Relaxed structures: SrNi2Si2

One point defect at a time was put into SrNi2Si2: Ni vacancy; Si-on-Ni antisite; Sr vacancy. The perfect cell has 25 atoms. Its lattice was held, and the atoms relaxed.

SrNi2Si2 (I4/mmm), relaxed in r2SCAN+rVV10:
{"group": "I4/mmm", "cell": {"a": 4.041, "c": 10.088}, "sites": [["Ni", "4d", 0, 0.5, 0.25], ["Si", "4e", 0, 0, 0.3575], ["Sr", "2a", 0, 0, 0]]}

A neutral Ni vacancy in SrNi2Si2 (I4/mmm), 25-atom cell, relaxed in r2SCAN:
{"group": "I-4", "cell": {"a": 9.053, "c": 10.215}, "sites": [["Ni", "2c", 0, 0.5, 0.25], ["Ni", "8g", 0.0967, 0.1937, 0.2432], ["Ni", "8g", 0.0983, 0.19, 0.7548], ["Si", "4e", 0, 0, 0.1236], ["Si", "8g", 0.0973, 0.6909, 0.6685], ["Si", "8g", 0.1004, 0.6991, 0.3473], ["Sr", "2b", 0, 0, 0.5], ["Sr", "8g", 0.1061, 0.6906, 0.9998]]}

A neutral Ni vacancy in SrNi2Si2 (I4/mmm), 25-atom cell, relaxed in PBEsol:
{"group": "I-4", "cell": {"a": 9.019, "c": 9.921}, "sites": [["Ni", "2c", 0, 0.5, 0.25], ["Ni", "8g", 0.0976, 0.1992, 0.2466], ["Ni", "8g", 0.1058, 0.1918, 0.7513], ["Si", "4e", 0, 0, 0.1308], ["Si", "8g", 0.096, 0.6949, 0.6571], ["Si", "8g", 0.0981, 0.6963, 0.3611], ["Sr", "2b", 0, 0, 0.5], ["Sr", "8g", 0.1024, 0.6958, 0.9971]]}

A neutral Ni vacancy in SrNi2Si2 (I4/mmm), 25-atom cell, relaxed in r2SCAN+rVV10:
{"group": "I-4", "cell": {"a": 9.036, "c": 10.088}, "sites": [["Ni", "2c", 0, 0.5, 0.25], ["Ni", "8g", 0.0968, 0.1959, 0.2447], ["Ni", "8g", 0.1011, 0.191, 0.7533], ["Si", "4e", 0, 0, 0.1264], ["Si", "8g", 0.0974, 0.6936, 0.6631], ["Si", "8g", 0.0997, 0.6981, 0.3526], ["Sr", "2b", 0, 0, 0.5], ["Sr", "8g", 0.1045, 0.6924, 0.9986]]}

A neutral Si-on-Ni antisite in SrNi2Si2 (I4/mmm), 25-atom cell, relaxed in r2SCAN:
{"group": "I-4", "cell": {"a": 9.053, "c": 10.215}, "sites": [["Ni", "2c", 0, 0.5, 0.25], ["Ni", "8g", 0.1016, 0.2092, 0.2544], ["Ni", "8g", 0.1089, 0.2066, 0.7439], ["Si", "2d", 0, 0.5, 0.75], ["Si", "4e", 0, 0, 0.1734], ["Si", "8g", 0.0967, 0.6978, 0.3648], ["Si", "8g", 0.1004, 0.7095, 0.631], ["Sr", "2b", 0, 0, 0.5], ["Sr", "8g", 0.0943, 0.7105, 0.9995]]}

A neutral Si-on-Ni antisite in SrNi2Si2 (I4/mmm), 25-atom cell, relaxed in PBEsol:
{"group": "I-4", "cell": {"a": 9.019, "c": 9.921}, "sites": [["Ni", "2c", 0, 0.5, 0.25], ["Ni", "8g", 0.0998, 0.2027, 0.2496], ["Ni", "8g", 0.1025, 0.2022, 0.7486], ["Si", "2d", 0, 0.5, 0.75], ["Si", "4e", 0, 0, 0.1454], ["Si", "8g", 0.0989, 0.7, 0.3635], ["Si", "8g", 0.1035, 0.7096, 0.6292], ["Sr", "2b", 0, 0, 0.5], ["Sr", "8g", 0.0971, 0.7025, 0.9999]]}

A neutral Si-on-Ni antisite in SrNi2Si2 (I4/mmm), 25-atom cell, relaxed in r2SCAN+rVV10:
{"group": "I-4", "cell": {"a": 9.036, "c": 10.088}, "sites": [["Ni", "2c", 0, 0.5, 0.25], ["Ni", "8g", 0.1013, 0.2083, 0.2537], ["Ni", "8g", 0.1081, 0.2059, 0.7446], ["Si", "2d", 0, 0.5, 0.75], ["Si", "4e", 0, 0, 0.1687], ["Si", "8g", 0.0969, 0.698, 0.3658], ["Si", "8g", 0.1007, 0.7094, 0.6298], ["Sr", "2b", 0, 0, 0.5], ["Sr", "8g", 0.0946, 0.7096, 0.9996]]}

A neutral Sr vacancy in SrNi2Si2 (I4/mmm), 25-atom cell, relaxed in r2SCAN:
{"group": "I4/m", "cell": {"a": 9.053, "c": 10.215}, "sites": [["Ni", "4d", 0, 0.5, 0.25], ["Ni", "16i", 0.0965, 0.1956, 0.2543], ["Si", "4e", 0, 0, 0.3711], ["Si", "16i", 0.1017, 0.7027, 0.1494], ["Sr", "8h", 0.106, 0.6916, 0.5]]}

A neutral Sr vacancy in SrNi2Si2 (I4/mmm), 25-atom cell, relaxed in PBEsol:
{"group": "I4/m", "cell": {"a": 9.019, "c": 9.921}, "sites": [["Ni", "4d", 0, 0.5, 0.25], ["Ni", "16i", 0.1, 0.1991, 0.2508], ["Si", "4e", 0, 0, 0.3629], ["Si", "16i", 0.0992, 0.7032, 0.1387], ["Sr", "8h", 0.1009, 0.6976, 0.5]]}

A neutral Sr vacancy in SrNi2Si2 (I4/mmm), 25-atom cell, relaxed in r2SCAN+rVV10:
{"group": "I4/m", "cell": {"a": 9.036, "c": 10.088}, "sites": [["Ni", "4d", 0, 0.5, 0.25], ["Ni", "16i", 0.0988, 0.198, 0.252], ["Si", "4e", 0, 0, 0.3645], ["Si", "16i", 0.1, 0.7031, 0.1434], ["Sr", "8h", 0.1027, 0.6955, 0.5]]}
